Cubic NiPd3Si8 from first principles

NiPd3Si8 was derived from NiSi2 (Fm-3m) by replacing 75% of the Ni by Pd in an ordered pattern.

How was it computed?
r2SCAN: meta-GGA DFT (our DFT code), gave the structure
HSE06: hybrid DFT (our DFT code), relaxed for itself
PBEsol: plane-wave DFT (our DFT code), relaxed for itself
PET-OMat-S: machine-learned potential, relaxed for itself

Computing times, on virtual CPUs of a shared AMD EPYC server
Method | k-points | One run
r2SCAN (our DFT code) | 6×6×6 | 31 s on 1 CPU
r2SCAN (VASP) | 6×6×6 | not given
PBEsol (our DFT code) | 6×6×6 | 24 s on 1 CPU
MS0 (VASP) | 6×6×6 | not given
HSE06 (our DFT code) | 6×6×6 | 48 s on 6 CPUs
PET-OMat-S | n/a | under 1 s on 1 CPU
One run is the wall time to compute the 12-atom cell from scratch, at fixed geometry with those k-points, plus any analysis of its bands, orbitals and charges, which differs between methods.

The properties listed below are for a state with no moment on Ni. HSE06 tends to make a metal's bands too wide and its moments too large, so a GGA is often nearer to measurement. The density of states is a broadened average over interpolated bands, and can be 20% or more from the value at the Fermi level itself.

What does the calculation predict?
Formation energy (eV/atom): r2SCAN gives −0.189, HSE06 gives −0.249, PBEsol gives −0.319, PET-OMat-S gives −0.240
Volume per atom (Å³): r2SCAN gives 15.26, HSE06 gives 15.17, PBEsol gives 15.15, PET-OMat-S gives 15.58
Bulk modulus (GPa): PBEsol gives 146, PET-OMat-S gives 128
Density of states within 0.4 eV of E_F (states/eV per atom): r2SCAN gives 0.29, HSE06 gives 0.25, PBEsol gives 0.32

It has no band gap in r2SCAN. It has none in HSE06 either.

What is known of its stability?
At 0 K, r2SCAN finds no imaginary vibration at the zone centre.

Where are the atoms?
data_NiPd3Si8
_symmetry_space_group_name_H-M 'Pm-3m'
_symmetry_Int_Tables_number 221
_cell_length_a 5.679
_cell_length_b 5.679
_cell_length_c 5.679
_cell_angle_alpha 90
_cell_angle_beta 90
_cell_angle_gamma 90
loop_
_atom_site_label
_atom_site_fract_x
_atom_site_fract_y
_atom_site_fract_z
Si1 0.2596 0.2596 0.2596
Pd1 0 0 0.5
Ni1 0.5 0.5 0.5